Crystal record: AlGaSnI6 (R3)

This crystal was modelled from Ga2SnI6 (R3) by replacing 50% of the Ga by Al in an ordered pattern.

The geometry is from HSE06+D3 (VASP, 450 eV cutoff) under symmetry constraints. Values from r2SCAN+D3(BJ) (our DFT code) and the machine-learned potential SevenNet-0+D3(BJ) follow a separate relaxation.

Computing times, on virtual CPUs of a shared AMD EPYC server
Method | k-points | One run
HSE06+D3 (VASP) | 2×2×2 | not given
r2SCAN+D3(BJ) (our DFT code) | 4×4×4 | 66 s on 1 CPU
r2SCAN (GPAW) | 4×4×4 | not given
SCAN+rVV10 (VASP) | 4×4×4 | not given
PBE0 (VASP) | 2×2×2 | not given
SevenNet-0+D3(BJ) | n/a | under 1 s on 1 CPU
One run is the wall time to compute the 9-atom cell from scratch, at fixed geometry with those k-points, plus any analysis of its bands, orbitals and charges, which differs between methods. Semilocal runs correct the energies, forces and stresses of HSE06+D3 (VASP) for a coarse k-mesh, and a single run's time leaves them out.

Spin-orbit coupling is left out of the properties listed below, though the crystal holds I. The formation energy's elemental references include the I2 molecule. HSE06+D3 (VASP): In tests on layered crystals, this functional mostly had a layer's own lattice within 1%, but put the layers 2 to 3% too far apart. The HSE06+D3 k-mesh is coarse, which can put its gap about 0.05 eV off.

data_AlGaSnI6
_symmetry_space_group_name_H-M 'R3'
_symmetry_Int_Tables_number 146
_cell_length_a 7.477
_cell_length_b 7.477
_cell_length_c 24.151
_cell_angle_alpha 90
_cell_angle_beta 90
_cell_angle_gamma 120
loop_
_atom_site_label
_atom_site_fract_x
_atom_site_fract_y
_atom_site_fract_z
Al1 0 0 0.9912
Ga1 0 0 0.0925
Sn1 0 0 0.3896
I1 0.3353 0.0108 0.2937
I2 0.3162 0.3345 0.1372

At 0 K, HSE06+D3 finds no imaginary vibration at the zone centre. Its HSE06+D3 energy of mixing from Ga2SnI6 and Al2SnI6 in the R3 structure is −13 meV/atom.

Property | Method and value
Band gap (eV) | HSE06+D3 gives 2.90, r2SCAN+D3(BJ) gives 2.46
Formation energy (eV/atom) | r2SCAN+D3(BJ) gives −0.831, SevenNet-0+D3(BJ) gives −0.841
Volume per atom (Å³) | HSE06+D3 gives 43.31, r2SCAN+D3(BJ) gives 40.98, SevenNet-0+D3(BJ) gives 39.89
Bulk modulus (GPa) | SevenNet-0+D3(BJ) gives 13

In HSE06+D3 the gap is direct; the valence edge is mainly I p. Local-orbital PBEsol+D3(BJ) in the program SIESTA disagrees on the volume per atom, giving 35.44 Å³.